Relaxed structures: Zr3TiN4

In Zr3TiN4, every Ti atom was replaced by Nb or Hf. Each began in the structure of Zr3TiN4, and the atoms and the lattice relaxed within its symmetry.

Zr3TiN4 (Cmmm), relaxed in PBEsol (our DFT code):
{"group": "Cmmm", "cell": {"a": 6.321, "b": 8.953, "c": 3.17}, "sites": [["N", "4h", 0.2392, 0, 0.5], ["N", "4i", 0, 0.2444, 0], ["Ti", "2a", 0, 0, 0], ["Zr", "2b", 0, 0.5, 0], ["Zr", "4f", 0.25, 0.25, 0.5]]}

Zr3NbN4 (Cmmm), relaxed in PBEsol (our DFT code):
{"group": "Cmmm", "cell": {"a": 6.372, "b": 9.006, "c": 3.191}, "sites": [["N", "4h", 0.2476, 0, 0.5], ["N", "4i", 0, 0.2493, 0], ["Nb", "2a", 0, 0, 0], ["Zr", "2b", 0, 0.5, 0], ["Zr", "4f", 0.25, 0.25, 0.5]]}

Zr3NbN4 (Cmmm), relaxed in PBE (VASP):
{"group": "Cmmm", "cell": {"a": 6.44, "b": 9.109, "c": 3.228}, "sites": [["N", "4h", 0.2481, 0.5, 0.5], ["N", "4i", 0, 0.2516, 0], ["Nb", "2a", 0, 0, 0], ["Zr", "2b", 0, 0.5, 0], ["Zr", "4f", 0.25, 0.25, 0.5]]}

Zr3NbN4 (Cmmm), relaxed in r2SCAN (our DFT code):
{"group": "Cmmm", "cell": {"a": 6.417, "b": 9.078, "c": 3.216}, "sites": [["N", "4h", 0.2497, 0.5, 0.5], ["N", "4i", 0, 0.251, 0], ["Nb", "2a", 0, 0, 0], ["Zr", "2b", 0, 0.5, 0], ["Zr", "4f", 0.25, 0.25, 0.5]]}

Zr3HfN4 (Cmmm), held on the lattice of Zr3TiN4, relaxed in PBEsol (our DFT code):
{"group": "Cmmm", "cell": {"a": 6.321, "b": 8.953, "c": 3.17}, "sites": [["Hf", "2a", 0, 0, 0], ["N", "4h", 0.2445, 0, 0.5], ["N", "4i", 0, 0.2472, 0], ["Zr", "2b", 0, 0.5, 0], ["Zr", "4f", 0.25, 0.25, 0.5]]}

Zr3HfN4 (Cmmm), held on the lattice of Zr3TiN4, relaxed in PBE (VASP):
{"group": "Cmmm", "cell": {"a": 6.382, "b": 9.043, "c": 3.204}, "sites": [["Hf", "2a", 0, 0, 0], ["N", "4h", 0.243, 0, 0.5], ["N", "4i", 0, 0.2464, 0], ["Zr", "2b", 0, 0.5, 0], ["Zr", "4f", 0.25, 0.25, 0.5]]}

Zr3HfN4 (Cmmm), held on the lattice of Zr3TiN4, relaxed in r2SCAN (our DFT code):
{"group": "Cmmm", "cell": {"a": 6.368, "b": 9.018, "c": 3.194}, "sites": [["Hf", "2a", 0, 0, 0], ["N", "4h", 0.2431, 0, 0.5], ["N", "4i", 0, 0.2465, 0], ["Zr", "2b", 0, 0.5, 0], ["Zr", "4f", 0.25, 0.25, 0.5]]}
